Relaxed structures from a DFT study of Ti on Ce's site in CeO2 (Fm-3m)

They can include metastable forms and reference structures, such as a clean host or a free molecule. Learned potentials proposed many of the starting structures, and made any amorphous part.

A periodic cell (Ce19O40Ti, charge +2), relaxed in r2SCAN:
60
Lattice="-2.7188 5.4377 8.1565 8.1565 5.4377 2.7188 -8.1565 5.4377 -2.7188" pbc="T T T"
O -4.123 4.059 -1.325
O -4.236 6.815 -1.319
Ce -2.683 2.683 -0.035
Ce 0.003 5.44 0.025
Ce -2.753 8.132 0.033
Ce -5.372 5.35 0.06
Ti -0.267 10.533 0.297
O -6.794 6.778 1.121
O 1.136 9.685 1.329
O -1.345 3.984 1.375
O 1.407 3.996 1.397
O -4.053 4.076 1.4
O -1.352 6.736 1.418
O -4.072 6.767 1.38
O 1.357 6.822 1.381
O -1.394 9.422 1.419
O -4.095 9.506 1.361
Ce 2.743 5.446 2.726
Ce -5.431 8.166 2.706
Ce -0.051 2.763 2.753
Ce -2.705 5.449 2.767
Ce 0.008 8.117 2.789
Ce -2.712 10.879 2.756
O 7.015 6.509 4.043
O -1.338 4.096 4.072
O 1.342 4.058 4.105
O -4.069 6.828 4.058
O 1.417 6.762 4.101
O 4.175 6.795 4.083
O -9.464 9.498 4.073
O -6.764 9.546 4.107
O -4.083 9.541 4.087
O -1.35 9.549 4.102
O 1.4 9.479 4.083
O -4.065 12.247 4.107
O -1.362 12.294 4.088
O -1.331 6.823 4.186
Ce -0.002 10.898 5.413
Ce 0.04 5.394 5.469
Ce 2.768 8.15 5.464
Ce -2.777 8.216 5.451
Ce -5.449 10.918 5.458
Ce -2.696 13.639 5.505
O -4.136 6.921 6.736
O 1.341 12.283 6.721
O -1.349 6.82 6.826
O 1.389 6.844 6.822
O -4.093 9.602 6.818
O -1.341 9.555 6.809
O 1.394 9.582 6.778
O -1.387 12.234 6.817
O -4.137 12.318 6.832
O 4.104 9.539 6.908
Ce 0.11 8.29 8.11
Ce -0.036 13.627 8.124
O -1.622 6.633 8.245
Ce 2.763 10.961 8.181
O 1.451 9.54 9.502
O 1.336 12.241 9.495
O 4.211 9.672 9.773

A periodic cell (Ce19O40Ti, charge +4), relaxed in r2SCAN:
60
Lattice="-2.7188 5.4377 8.1565 8.1565 5.4377 2.7188 -8.1565 5.4377 -2.7188" pbc="T T T"
O -6.929 6.768 -1.457
O -4.172 4.063 -1.306
O -4.197 6.764 -1.341
Ce -2.778 2.75 0.016
Ce -5.527 5.398 0.007
Ce -0.029 5.421 -0.01
Ce -2.875 7.963 0.007
O -0.79 9.659 0.7
O 1.42 4.047 1.321
O -6.844 6.774 1.307
O -1.359 4.097 1.366
O -4.153 6.735 1.363
O 1.337 6.726 1.373
O -1.422 6.858 1.402
O 1.249 9.434 1.366
O -3.911 9.48 1.36
O -4.098 4.056 1.465
Ce 0.008 2.74 2.715
Ce 2.753 5.413 2.714
Ce -5.478 8.166 2.711
Ce -2.74 5.415 2.767
Ce 0.041 8.015 2.788
Ce -2.818 10.933 2.762
O -1.404 9.494 3.825
O 6.847 6.769 3.972
O -1.402 12.227 4.046
O -1.344 4.045 4.079
O 1.408 4.063 4.064
O 1.359 6.745 4.103
O -4.12 6.829 4.077
O -1.374 6.76 4.148
O 4.067 6.792 4.077
O -9.586 9.462 4.074
O -6.867 9.518 4.089
O -4.145 9.544 4.085
O 1.337 9.461 4.081
O -4.114 12.232 4.072
Ce -2.76 8.187 5.39
Ce -5.511 10.858 5.441
Ce -0.031 10.851 5.387
Ce -2.682 13.514 5.404
Ce -0.034 5.411 5.466
Ce 2.687 8.153 5.476
O -1.401 9.493 6.689
O 1.292 6.812 6.809
O -4.144 9.529 6.797
O 1.318 9.549 6.773
O -1.406 12.184 6.782
O -4.156 12.303 6.795
O 1.31 12.252 6.758
O -4.031 6.766 6.866
O -1.486 6.791 6.881
O 4.065 9.531 7.054
O -3.544 15.094 7.524
Ti -2.747 6.071 8.134
Ce -0.006 8.176 8.124
Ce 2.61 10.959 8.084
Ce -0.086 13.581 8.154
O 1.542 9.491 9.501
O 1.338 12.239 9.494

A periodic cell (Ce19O40Ti, charge +1, atomic moments summing to 0.9 μB), relaxed in r2SCAN:
60
Lattice="-2.7188 5.4377 8.1565 8.1565 5.4377 2.7188 -8.1565 5.4377 -2.7188" pbc="T T T"
O -6.923 6.643 -1.621
O -4.138 6.809 -1.351
Ce -2.695 2.695 0.034
Ce -5.452 5.386 -0.014
Ce 0.002 5.437 0.002
Ce -2.73 8.136 -0.017
O -6.801 6.798 1.258
O 1.359 3.996 1.357
O -4.071 4.061 1.361
O -1.355 4.082 1.375
O 4.062 4.088 1.359
O 1.406 6.721 1.359
O -4.082 6.768 1.385
O -1.343 6.812 1.358
O 1.39 9.413 1.434
O -4.062 9.494 1.364
O -1.375 9.506 1.371
Ce -0.033 2.692 2.705
Ce 2.736 5.411 2.725
Ce -2.719 5.452 2.729
Ce -5.443 8.148 2.707
Ce 0.05 8.145 2.715
Ce -2.727 10.927 2.721
O -1.373 9.521 4.038
O -1.349 4.07 4.126
O 1.367 4.077 4.071
O -4.087 6.829 4.13
O -1.356 6.798 4.066
O 1.367 6.794 4.073
O 4.058 6.794 4.082
O 6.75 6.789 4.127
O -6.856 9.497 4.066
O -4.112 9.545 4.072
O 1.358 9.522 4.12
O -1.37 12.25 4.116
O -4.083 12.27 4.098
O -9.644 9.797 4.221
Ce 0.028 5.439 5.4
Ce -2.721 8.211 5.386
Ce -5.455 10.868 5.435
Ce 0.001 10.902 5.433
Ce 2.722 8.164 5.45
Ce -2.754 13.625 5.481
O -1.325 6.875 6.742
O 1.362 6.79 6.794
O -6.791 9.522 6.797
O -4.08 9.451 6.792
O 1.373 9.516 6.822
O 4.089 9.545 6.815
O -1.353 9.588 6.779
O -4.102 12.175 6.8
O 1.354 12.222 6.766
O -1.371 12.358 6.817
O -3.83 6.671 6.913
Ti -2.407 5.774 7.83
Ce 0.024 8.192 8.149
Ce 2.744 10.858 8.183
Ce 0 13.603 8.193
O 4.022 9.452 9.547
O 1.459 12.248 9.509

A periodic cell (Ce19O40Ti, charge +3, atomic moments summing to 0.9 μB), relaxed in r2SCAN:
60
Lattice="-2.7188 5.4377 8.1565 8.1565 5.4377 2.7188 -8.1565 5.4377 -2.7188" pbc="T T T"
O -4.133 4.072 -1.333
O -4.255 6.821 -1.324
Ce -2.682 2.692 -0.044
Ce -0.002 5.439 0.02
Ce -2.77 8.11 0.04
Ce -5.372 5.345 0.07
Ti -0.332 10.458 0.315
O -6.805 6.769 1.117
O 1.129 9.68 1.312
O -1.343 3.972 1.359
O 1.408 3.99 1.385
O -4.057 4.063 1.408
O -4.073 6.758 1.38
O 1.364 6.823 1.379
O -1.417 9.397 1.434
O -4.102 9.505 1.362
O -1.346 6.72 1.452
Ce 2.749 5.451 2.728
Ce -5.436 8.167 2.698
Ce -0.053 2.769 2.763
Ce -2.709 5.434 2.767
Ce 0.01 8.099 2.802
Ce -2.734 10.885 2.762
O 7.039 6.505 3.996
O -1.339 4.098 4.066
O 1.343 4.055 4.103
O -4.069 6.838 4.051
O 1.425 6.754 4.089
O 4.186 6.794 4.083
O -9.465 9.507 4.06
O 1.385 9.462 4.083
O -6.773 9.555 4.101
O -4.089 9.55 4.084
O -1.361 9.555 4.09
O -4.089 12.249 4.109
O -1.374 12.285 4.074
O -1.325 6.827 4.266
Ce 0.057 5.369 5.434
Ce -2.796 8.25 5.415
Ce -0.007 10.897 5.412
Ce 2.763 8.147 5.468
Ce -5.469 10.925 5.453
Ce -2.705 13.632 5.502
O -4.091 6.922 6.723
O 1.339 12.294 6.706
O 1.339 6.857 6.807
O -1.335 9.521 6.797
O -4.098 9.606 6.804
O 1.414 9.605 6.781
O -1.397 12.225 6.811
O -4.157 12.308 6.844
O 4.115 9.543 6.911
O -1.365 6.803 7.054
Ce 0.164 8.352 8.133
Ce -0.031 13.618 8.118
Ce 2.775 10.968 8.181
O -1.6 6.557 8.338
O 1.459 9.557 9.513
O 1.357 12.252 9.492
O 4.186 9.639 9.769

A periodic cell (Ce19O40Ti, charge +4), relaxed in r2SCAN:
60
Lattice="-2.7188 5.4377 8.1565 8.1565 5.4377 2.7188 -8.1565 5.4377 -2.7188" pbc="T T T"
O -4.129 4.18 -1.34
O -3.976 6.871 -1.322
O -6.625 6.983 -1.227
O -1.114 1.058 -0.276
Ce -5.44 5.563 0.016
Ce -2.655 8.165 0.043
Ce -2.834 2.979 0.064
O -1.217 1.47 1.113
O 1.312 9.589 1.24
O 1.484 6.882 1.334
O -1.225 9.589 1.252
O -4.093 4.198 1.408
O -1.351 4.168 1.387
O 1.413 4.208 1.358
O -6.786 6.856 1.419
O -4.026 6.872 1.448
O -3.985 9.587 1.358
O -1.282 6.854 1.451
Ce 0.133 2.822 2.723
Ce 2.824 5.53 2.712
Ce -5.383 8.187 2.747
Ce 0.066 8.194 2.729
Ce -2.723 10.905 2.689
Ce -2.658 5.497 2.793
O -1.37 12.288 3.889
O -1.35 9.579 4.015
O 1.368 9.555 4.046
O -1.265 4.117 4.092
O 1.466 4.124 4.067
O 1.44 6.823 4.064
O 4.155 6.907 4.095
O -6.743 9.516 4.073
O -9.494 9.58 4.118
O -4.031 9.594 4.062
O -4.148 12.271 4.087
O -4.036 6.856 4.287
O -1.289 6.862 4.289
Ce -2.675 8.349 5.344
Ce 0.131 5.397 5.364
Ce 2.716 8.204 5.446
Ce 0.036 10.913 5.411
Ce -2.674 13.57 5.369
Ce -5.443 10.934 5.453
O -1.309 12.245 6.721
O 1.132 6.814 6.82
O -4.094 9.433 6.783
O -1.315 9.442 6.773
O 1.414 9.549 6.812
O 4.128 9.548 6.816
O -4.013 12.21 6.822
O 1.406 12.22 6.806
O -2.479 6.632 7.31
Ce 2.711 10.845 8.1
Ce 0.091 13.597 8.141
Ti -2.621 15.658 8.078
Ce -2.673 10.915 8.161
Ce 0.069 8.25 8.278
O 1.441 9.574 9.522
O 1.598 12.318 9.506
O 4.253 9.505 9.559

A periodic cell (Ce19O40Ti, charge +3, atomic moments summing to 0.9 μB), relaxed in r2SCAN:
60
Lattice="-2.7188 5.4377 8.1565 8.1565 5.4377 2.7188 -8.1565 5.4377 -2.7188" pbc="T T T"
O -6.693 6.877 -1.357
O -4.123 4.014 -1.333
O -1.086 9.775 -0.219
Ce -2.68 2.667 -0.04
Ce -5.448 5.367 0.011
Ce -2.884 7.958 -0.013
Ti 0.404 0.365 0.209
O -1.398 9.43 1.042
O 1.222 9.779 1.238
O -1.335 4.004 1.337
O 1.423 4.143 1.294
O -6.825 6.743 1.339
O -4.127 6.706 1.335
O 1.329 6.889 1.348
O -4.066 4.025 1.449
O -1.398 6.748 1.41
O -4.061 9.464 1.36
Ce 0.033 2.717 2.692
Ce 2.751 5.419 2.7
Ce -5.466 8.144 2.699
Ce -2.769 10.878 2.735
Ce -2.714 5.38 2.753
Ce 0.034 8.056 2.77
O 7.1 6.629 3.917
O -1.384 9.479 3.886
O -1.33 4.042 4.044
O -4.081 6.8 4.01
O 1.357 9.435 4.029
O -9.638 9.515 4.043
O -4.083 12.199 4.05
O -1.389 12.217 4.013
O 1.376 4.041 4.054
O 1.4 6.748 4.056
O 4.182 6.755 4.061
O -6.859 9.534 4.083
O -4.116 9.516 4.083
O -1.333 6.766 4.173
Ce -2.766 8.127 5.422
Ce 2.732 8.131 5.448
Ce -5.459 10.852 5.422
Ce -0.008 10.862 5.381
Ce -2.644 13.537 5.393
Ce -0.018 5.392 5.451
O -4.123 6.764 6.693
O -1.36 9.479 6.696
O 1.358 9.563 6.729
O 1.342 6.829 6.772
O -4.091 9.529 6.793
O -6.816 12.148 6.762
O -1.363 12.199 6.768
O -4.098 12.333 6.788
O 1.334 12.275 6.776
O -1.426 6.739 6.984
O 4.088 9.499 7.021
Ce 0.056 8.212 8.1
Ce -2.725 10.875 8.139
Ce 2.655 10.977 8.089
Ce -0.059 13.627 8.128
O 1.509 9.467 9.469
O 1.316 12.212 9.5

A periodic cell (Ce19O40Ti, charge +2), relaxed in r2SCAN:
60
Lattice="-2.7188 5.4377 8.1565 8.1565 5.4377 2.7188 -8.1565 5.4377 -2.7188" pbc="T T T"
O -6.905 6.769 -1.487
O -4.106 6.798 -1.369
Ti -0.011 0.54 -0.002
Ce -2.711 2.728 0.011
Ce -5.375 5.481 0.001
Ce -2.65 8.199 -0.022
O 1.374 4.047 1.347
O -4.067 4.109 1.32
O -6.78 6.822 1.307
O -1.337 6.777 1.34
O 1.406 6.77 1.33
O -4.08 9.516 1.331
O 1.374 9.498 1.272
O -1.351 4.064 1.445
O -4.059 6.802 1.372
O -1.377 9.502 1.37
Ce 0 2.734 2.745
Ce -2.714 5.441 2.731
Ce 2.745 5.415 2.694
Ce -5.431 8.153 2.701
Ce -0.062 8.153 2.676
Ce -2.7 10.829 2.665
O 6.893 6.77 3.986
O -6.938 9.484 4.048
O 1.371 9.532 3.951
O -1.38 12.22 4.008
O 1.369 4.106 4.057
O -4.052 6.779 4.111
O -1.333 6.811 4.067
O 1.359 6.801 4.054
O 4.115 6.809 4.056
O -4.127 9.492 4.071
O -1.373 9.506 4.08
O -4.113 12.204 4.06
O -1.349 4.078 4.319
Ce 0.065 5.5 5.379
Ce -2.728 8.163 5.422
Ce 2.719 8.162 5.377
Ce -5.468 10.85 5.426
Ce 0.008 10.873 5.39
Ce -2.82 13.509 5.379
O 1.365 9.494 6.735
O 4.086 9.481 6.708
O -1.331 12.333 6.746
O -1.467 6.713 6.837
O 1.33 6.792 6.765
O -6.787 9.494 6.785
O -4.072 9.483 6.812
O -1.348 9.529 6.781
O -4.087 12.171 6.777
O 1.397 12.189 6.765
O -3.976 6.753 6.901
O -1.684 15.168 8.025
Ce 0.013 8.167 8.128
Ce 2.777 10.805 8.142
Ce -2.7 10.872 8.156
Ce 0.11 13.463 8.171
O 4.098 9.455 9.387
O 1.374 9.505 9.477
O 1.437 12.209 9.492

A periodic cell (Ce19O40Ti), relaxed in r2SCAN:
60
Lattice="-2.7188 5.4377 8.1565 8.1565 5.4377 2.7188 -8.1565 5.4377 -2.7188" pbc="T T T"
O -4.153 4.032 -1.334
O -6.612 6.96 -1.191
Ce -2.717 2.69 -0.029
Ce 0.013 5.408 0.012
Ce -5.434 5.453 -0.002
Ce -2.685 8.141 0.049
Ti 0.011 10.851 0.007
O 1.127 9.762 1.121
O -1.342 3.916 1.344
O -4.068 6.796 1.346
O -4.071 4.072 1.41
O 1.395 4.164 1.37
O -6.796 6.731 1.428
O -1.345 6.653 1.394
O 4.03 6.746 1.385
O 1.346 6.902 1.366
O -4.122 9.523 1.36
O -1.5 9.299 1.539
Ce 0.048 2.675 2.709
Ce -2.714 5.381 2.733
Ce 2.733 5.435 2.739
Ce -5.426 8.128 2.732
Ce -0.026 8.128 2.74
Ce -2.692 10.801 2.721
O 7.058 6.499 3.848
O -9.355 9.304 3.924
O -1.361 4.069 4.027
O -4.056 6.732 4.036
O 1.381 9.456 3.998
O -1.361 12.222 4.005
O 1.344 4.021 4.092
O 1.41 6.744 4.095
O 4.183 6.797 4.099
O -6.732 9.524 4.101
O -4.038 9.46 4.088
O -4.102 12.181 4.083
O -1.332 6.787 4.176
O -1.332 9.508 4.152
Ce 2.731 8.126 5.45
Ce 0.021 10.818 5.449
Ce -5.427 10.874 5.441
Ce -2.666 13.564 5.44
Ce -0.003 5.365 5.458
Ce -2.742 8.113 5.47
O -4.227 6.95 6.663
O 1.281 6.797 6.799
O -1.352 9.355 6.836
O 1.378 9.509 6.772
O -4.09 9.598 6.808
O -1.347 12.093 6.786
O -6.719 12.184 6.795
O 1.374 12.233 6.838
O -4.038 12.336 6.816
O 4.082 9.457 6.901
O -1.592 6.503 7.05
Ce -0.009 13.581 8.132
Ce 0.023 8.127 8.208
Ce 2.741 10.891 8.184
O 1.458 9.467 9.513
O 4.331 9.755 9.777

A periodic cell (Ce19O40Ti), relaxed in r2SCAN:
60
Lattice="-2.7188 5.4377 8.1565 8.1565 5.4377 2.7188 -8.1565 5.4377 -2.7188" pbc="T T T"
O -6.987 6.701 -1.471
O -4.056 4.084 -1.341
O -4.136 6.804 -1.332
Ce -2.703 2.721 0.013
Ce -5.434 5.403 -0.005
Ce 0.028 5.422 0.015
Ce -2.698 8.147 -0.028
O -1.232 9.753 1.232
O -4.053 4.055 1.343
O -6.754 6.813 1.319
O 1.383 4.038 1.389
O -1.341 4.116 1.368
O 4.066 4.088 1.386
O -4.046 6.772 1.409
O 1.419 6.776 1.38
O -1.314 6.895 1.355
O -4.002 9.488 1.392
O 1.382 9.519 1.373
Ce 2.763 5.437 2.739
Ce -2.688 5.454 2.735
Ce -5.397 8.141 2.75
Ce 0.074 8.173 2.704
Ce 0.039 2.769 2.78
Ce -2.713 10.864 2.781
Ti 7.923 5.706 3.115
O -9.432 9.463 4.022
O -1.325 4.092 4.063
O 1.414 4.086 4.109
O -1.326 6.794 4.05
O 1.404 6.817 4.087
O 4.123 6.777 4.098
O -6.732 9.505 4.105
O -4.027 9.506 4.099
O -1.32 9.501 4.053
O 1.396 9.527 4.1
O -4.028 12.223 4.101
O -1.311 12.236 4.126
O -4.051 6.8 4.21
O 6.825 6.828 4.175
Ce 0.015 5.437 5.48
Ce -2.622 8.114 5.472
Ce 2.763 8.144 5.461
Ce -5.404 10.845 5.455
Ce 0.035 10.889 5.455
Ce -2.677 13.611 5.483
O -1.209 6.877 6.723
O 1.441 6.779 6.831
O -4.053 9.38 6.804
O -1.328 9.539 6.805
O 1.395 9.499 6.822
O 4.118 9.533 6.764
O -4.079 12.119 6.831
O -1.351 12.215 6.838
O 1.382 12.218 6.776
O -3.848 6.553 7.111
Ce 0.015 8.137 8.127
Ce -0.006 13.629 8.139
Ce 2.766 10.813 8.199
O 3.985 9.336 9.411
O 1.471 12.244 9.521

A periodic cell (Ce19O40Ti, charge +1, atomic moments summing to 0.9 μB), relaxed in r2SCAN:
60
Lattice="-2.7188 5.4377 8.1565 8.1565 5.4377 2.7188 -8.1565 5.4377 -2.7188" pbc="T T T"
O -4.152 4.042 -1.321
O -6.646 6.927 -1.215
Ce -2.752 2.734 0.009
Ce 0.01 5.409 0.006
Ce -5.436 5.458 0.006
Ce -2.687 8.141 0.062
O 1.165 9.716 1.146
O -1.35 3.93 1.353
O -4.074 4.08 1.417
O 1.395 4.151 1.368
O -6.793 6.745 1.418
O -1.343 6.661 1.399
O -4.061 6.799 1.381
O 4.068 6.766 1.369
O 1.361 6.879 1.359
O -4.116 9.522 1.363
O -1.472 9.325 1.513
Ce 0.058 2.692 2.709
Ce 2.738 5.439 2.736
Ce -5.432 8.131 2.742
Ce -0.014 8.131 2.729
Ce -2.705 10.796 2.713
Ce -2.714 5.391 2.752
O 7.058 6.496 3.739
O -9.376 9.32 3.95
O -1.357 4.075 4.041
O 1.378 9.461 4.008
O -1.361 12.225 3.958
O 1.349 4.028 4.088
O 1.409 6.746 4.09
O -4.07 6.751 4.103
O 4.177 6.805 4.098
O -6.733 9.517 4.106
O -4.032 9.467 4.085
O -1.339 9.508 4.144
O -4.109 12.178 4.086
O -1.332 6.795 4.174
Ce 0.022 10.829 5.436
Ce -5.437 10.879 5.446
Ce -2.665 13.559 5.427
Ce 0.002 5.361 5.455
Ce -2.706 8.141 5.455
Ce 2.723 8.121 5.453
O -4.181 6.904 6.741
O 1.263 6.794 6.805
O -1.351 9.359 6.827
O 1.374 9.506 6.778
O -4.102 9.569 6.798
O -1.356 12.097 6.764
O -6.73 12.194 6.814
O 1.366 12.217 6.826
O -4.041 12.34 6.82
O 4.074 9.458 6.9
O -1.617 6.499 7.037
Ce -0.002 13.574 8.129
Ce 0.017 8.12 8.216
Ce 2.714 10.851 8.167
Ti -2.656 16.221 8.165
O 1.451 9.473 9.515
O 4.33 9.777 9.756

A periodic cell (Ce19O40Ti, charge +3, atomic moments summing to 0.9 μB), relaxed in r2SCAN:
60
Lattice="-2.7188 5.4377 8.1565 8.1565 5.4377 2.7188 -8.1565 5.4377 -2.7188" pbc="T T T"
O -4.126 4.161 -1.327
O -4.037 6.856 -1.31
O -6.744 6.972 -1.229
O -1.098 1.142 -0.133
Ce -5.46 5.574 0.01
Ce -2.649 8.226 0.048
Ce -2.846 2.951 0.055
O 1.331 9.668 1.164
O 1.467 6.899 1.348
O -1.26 9.61 1.296
O -1.354 4.149 1.397
O -4.103 4.204 1.394
O 1.4 4.206 1.38
O -6.778 6.875 1.43
O -1.3 6.858 1.385
O -4.024 9.587 1.375
O -4.029 6.891 1.473
Ce 2.787 5.519 2.741
Ce 0.032 8.232 2.686
Ce -2.73 10.852 2.743
Ce 0.112 2.847 2.783
Ce -2.685 5.502 2.777
Ce -5.404 8.201 2.768
O 6.842 6.872 3.866
O -1.369 12.294 3.921
O 1.356 9.579 4.008
O -1.322 4.149 4.111
O 1.414 4.15 4.105
O 1.405 6.847 4.078
O -1.31 6.876 4.136
O 4.136 6.888 4.101
O -9.468 9.405 4.068
O -6.758 9.536 4.104
O -4.037 9.536 4.087
O -1.357 9.561 4.08
O -4.12 12.227 4.094
O -4.042 6.81 4.338
Ce 0.027 5.473 5.445
Ce -2.645 8.232 5.43
Ce 2.707 8.181 5.435
Ce 0.02 10.906 5.419
Ce -2.701 13.572 5.38
Ce -5.44 10.926 5.455
O -1.339 12.177 6.733
O 1.256 6.825 6.821
O -1.341 9.433 6.812
O -4.093 9.459 6.806
O 1.369 9.531 6.782
O 4.085 9.502 6.804
O 1.388 12.229 6.809
O -4.049 12.285 6.813
O -1.634 6.511 6.946
Ti -2.425 15.875 7.928
Ce 2.682 10.815 8.11
Ce 0.081 13.581 8.15
Ce -0.01 8.167 8.237
Ce -2.685 10.915 8.165
O 1.429 9.549 9.524
O 4.302 9.688 9.548
O 1.568 12.294 9.515

A periodic cell (Ce38O78Ti), relaxed in r2SCAN:
117
Lattice="-8.1565 5.4377 8.1565 -8.1565 -8.1565 5.4377 8.1565 5.4377 8.1565" pbc="T T T"
O -1.52 -1.525 1.511
Ce -2.706 -0.045 2.704
O -1.357 1.361 3.981
O -4.081 -4.086 4.093
O -4.069 -1.379 4.068
O -1.344 -1.35 4.13
O -4.072 1.341 4.069
O 1.359 1.353 4.142
Ce -2.719 -2.726 5.444
Ce -5.432 -0.01 5.429
Ce 0.005 -0.002 5.435
Ce -2.705 2.711 5.414
Ce -5.447 -5.45 5.48
Ce 2.742 2.723 5.45
O -6.636 3.924 6.636
O -4.081 -4.088 6.812
O -6.806 -4.022 6.787
O -6.798 -1.36 6.796
O -4.077 -1.361 6.796
O -1.355 -1.36 6.797
O -6.806 1.303 6.802
O -4.083 1.366 6.778
O -1.357 1.358 6.758
O 1.362 1.358 6.824
O -4.005 4.086 6.797
O -1.314 4.077 6.795
O 1.413 4.077 6.795
O 4.183 4.071 6.796
O -6.633 -6.641 6.957
Ce -8.112 -5.45 8.143
Ce -2.719 0.006 8.146
Ce -5.447 2.73 8.109
Ce -5.432 -2.713 8.16
Ce -8.158 -0.001 8.154
Ce 0.005 2.715 8.157
Ce -2.72 5.435 8.155
Ce 2.723 5.437 8.155
O -7.048 4.331 9.265
O -9.509 -4.085 9.516
O -6.788 -4.074 9.511
O -4.072 -4.062 9.521
O -9.515 -1.39 9.513
O -1.345 -1.37 9.462
O -6.794 -1.325 9.512
O -4.069 -1.342 9.522
O -9.512 1.289 9.509
O -4.08 1.364 9.496
O -1.366 1.354 9.509
O 1.355 1.36 9.519
O -6.797 1.456 9.515
O -4.182 4.076 9.519
O -1.409 4.077 9.513
O 1.317 4.077 9.514
O 4.007 4.079 9.505
Ce -8.158 -2.72 10.87
Ce -2.705 -2.677 10.887
Ce -10.894 -0.017 10.877
Ce -5.449 0.021 10.868
Ce -0.042 -0.012 10.886
Ce -8.198 2.728 10.862
Ce -2.737 2.732 10.868
Ce 2.707 2.696 10.879
Ce -0.001 5.436 10.875
Ce -5.449 5.478 10.863
O -1.514 -1.203 12.082
O -6.787 4.071 12.149
O -12.337 -1.36 12.229
O -9.564 -1.361 12.233
O -6.838 -1.362 12.232
O -4.148 -1.363 12.241
O 1.358 1.261 12.232
O -9.522 1.362 12.238
O -6.8 1.355 12.227
O -4.077 1.361 12.216
O -1.356 1.425 12.237
O 1.362 4.04 12.233
O -4.07 4.093 12.239
O -1.359 4.105 12.234
O -4.076 6.812 12.237
O -1.351 6.8 12.231
O 1.369 6.791 12.237
Ce -8.149 0.001 13.59
Ce -2.703 -0.013 13.55
Ce -5.434 2.72 13.58
Ce -0.001 2.716 13.592
Ce -2.719 5.448 13.595
Ce 0.045 8.167 13.604
O -1.103 -1.61 14.703
O -12.16 -1.37 14.949
O -6.793 1.359 14.924
O -4.079 1.365 14.936
O -1.364 6.879 14.948
O -9.47 -1.36 14.951
O -6.743 -1.361 14.951
O -3.973 -1.355 14.952
O -1.363 1.273 14.956
O -9.511 1.358 14.988
O -6.793 4.077 14.951
O -4.077 4.077 14.952
O -1.36 4.077 14.951
O -4.081 6.79 14.966
O -1.107 9.76 15.2
Ce -10.86 0.005 16.334
Ce -5.414 -0.007 16.296
Ce -8.151 2.719 16.313
Ce -2.718 2.707 16.31
Ce -5.433 5.433 16.322
Ce -2.704 8.164 16.353
O -6.798 1.363 17.604
O -4.076 1.342 17.667
O -4.071 4.061 17.663
O -4.078 6.793 17.686
O -9.513 1.356 17.767
O -6.788 4.083 17.755
Ce -5.448 2.676 19.04
O -7.045 3.827 20.635
Ti -8.156 2.718 21.744

A periodic cell (Ce38O78Ti, charge +2), relaxed in r2SCAN:
117
Lattice="-8.1565 5.4377 8.1565 -8.1565 -8.1565 5.4377 8.1565 5.4377 8.1565" pbc="T T T"
O -1.414 -1.436 1.387
Ce -2.734 -0.012 2.73
O 1.362 1.361 3.812
O -4.048 -4.05 4.054
O -4.073 -1.354 4.071
O -1.341 -1.345 4.078
O -4.081 1.346 4.071
O -1.372 1.388 4.056
Ce -5.335 -5.334 5.374
Ce -2.695 -2.694 5.449
Ce -5.443 -0.01 5.426
Ce -0.003 -0.005 5.42
Ce -2.723 2.71 5.441
Ce 2.733 2.731 5.415
O -7.053 -6.992 5.485
O -9.313 -7.069 6.733
O 1.35 1.359 6.678
O -6.775 -4.224 6.814
O -4.047 -4.049 6.776
O -6.801 -1.427 6.792
O -4.081 -1.348 6.798
O -1.349 -1.348 6.773
O -6.812 1.322 6.804
O -4.103 1.378 6.784
O -1.366 1.358 6.777
O -6.758 4.041 6.775
O -4.057 4.084 6.799
O -1.353 4.088 6.793
O 1.388 4.075 6.792
O 4.123 4.058 6.77
Ce -2.74 0.009 8.141
Ce -5.475 2.735 8.117
Ce -0.009 2.732 8.128
Ce 2.719 5.431 8.145
Ce -8.223 -5.38 8.191
Ce -5.434 -2.721 8.162
Ce -8.164 -0.008 8.158
Ti -8.45 5.107 8.411
O -9.518 -4.076 9.502
O -6.822 -4.066 9.526
O -4.09 -4.084 9.496
O -9.514 -1.369 9.509
O -4.079 -1.361 9.521
O -6.796 -1.327 9.508
O -1.364 -1.348 9.476
O -9.524 1.329 9.523
O -6.808 1.437 9.521
O -4.094 1.366 9.496
O -1.381 1.372 9.505
O 1.336 1.37 9.454
O -4.159 4.078 9.521
O -1.402 4.088 9.503
O 1.332 4.085 9.505
O 4.051 4.069 9.504
O -7.046 4.28 9.471
Ce -0.064 0.031 10.843
Ce 2.702 2.736 10.847
Ce -8.154 -2.702 10.887
Ce -2.7 -2.675 10.896
Ce -10.863 -0.014 10.857
Ce -5.437 0.012 10.866
Ce -8.162 2.694 10.903
Ce -2.727 2.716 10.861
Ce -5.381 5.369 10.919
Ce -0.014 5.442 10.881
O -9.517 -1.358 12.239
O -6.803 -1.362 12.236
O -4.098 -1.371 12.238
O -12.222 -1.345 12.231
O -1.411 -1.28 12.163
O -6.791 1.348 12.241
O -4.061 1.34 12.224
O -1.352 1.397 12.226
O 1.376 1.374 12.211
O -6.765 4.06 12.238
O -4.069 4.071 12.225
O -1.353 4.086 12.233
O 1.352 4.079 12.227
O -1.354 6.808 12.234
O 1.361 6.801 12.242
O -9.5 1.367 12.257
O -4.072 6.774 12.253
Ce -2.696 -0.034 13.542
Ce -10.889 -2.708 13.588
Ce -8.157 0 13.606
Ce -5.43 2.692 13.612
Ce 0.006 2.708 13.577
Ce -2.702 5.439 13.599
Ce 0.035 8.173 13.614
O -4.074 1.351 14.941
O -4.077 4.072 14.948
O -1.354 4.063 14.947
O -9.574 -1.352 14.956
O -6.79 -1.363 14.953
O -4.005 -1.365 14.951
O -12.386 -1.338 14.98
O -1.362 1.285 14.95
O -9.504 1.365 15.006
O -6.792 1.357 14.954
O -6.804 4.077 14.978
O -4.096 6.788 14.956
O -1.374 6.834 14.954
O -1.247 9.64 15.18
Ce -10.876 0.008 16.338
Ce -5.431 -0.012 16.303
Ce -8.153 2.723 16.331
Ce -2.735 2.719 16.302
Ce -5.449 5.424 16.31
Ce -2.76 8.12 16.311
O -4.077 1.34 17.669
O -6.789 1.354 17.659
O -4.075 4.054 17.657
O -4.097 6.779 17.664
O -9.521 1.365 17.771
O -6.795 4.083 17.75
Ce -5.415 2.656 19.015
O -6.795 4.081 20.39
